Crystal record: Cs2TeSeO8 (I-4m2)

Cs2TeSeO8 was built from CsSeO4 (I41/amd) by replacing 50% of the Se by Te in an ordered pattern.

Method
Structure relaxed by PBEsol in a DFT program. Relaxed separately: the machine-learned potential MACE-MPA-0.

Computing times, on virtual CPUs of a shared Intel Xeon (Granite Rapids) server
Method | k-points | One run
PBEsol | 6×6×6 | 3.3 min on 1 CPU
r2SCAN | 6×6×6 | 1.9 min on 1 CPU
MACE-MPA-0 | n/a | under 1 s on 1 CPU
One run is the wall time to compute the 12-atom cell from scratch, at fixed geometry with those k-points, plus any analysis of its bands, orbitals and charges, which differs between methods.

A machine-learned potential finds that this structure, once disturbed, distorts and gains at least 11 meV per atom. The density of states is a broadened average over interpolated bands, and can be 20% or more from the value at the Fermi level itself. The orbitals' densities at the program's own Fermi level add up to more than the PBEsol density of states. Two such values in three are over 10% too low, and some by half. The k-mesh alone can make changes of about 3% in the density of states, so its trend here is hardly resolved. A review of the runs doubts the density of states, as the average over energy may be centred away from the program's own Fermi level.

Structure
{"space_group": "I-4m2 (No. 119)", "abc_angstrom": [5.822, 5.822, 14.746], "angles": [90, 90, 90], "sites": [["O", "8i", 0.2403, 0, 0.1793], ["O", "8i", 0, 0.2336, 0.4356], ["Te", "2d", 0.5, 0, 0.25], ["Se", "2b", 0, 0, 0.5], ["Cs", "2c", 0, 0.5, 0.25], ["Cs", "2a", 0, 0, 0]]}

Stability
At 0 K, MACE-MPA-0 finds a vibration that is very soft or unstable.

Properties
Property | PBEsol | MACE-MPA-0
Formation energy (eV/atom) | −0.839 | −1.061
Volume per atom (Å³) | 20.82 | 25.20
Density of states within 0.4 eV of E_F (states/eV per atom) | 0.81 | n/a

It has no band gap in PBEsol, and the states at the Fermi level are mainly O p.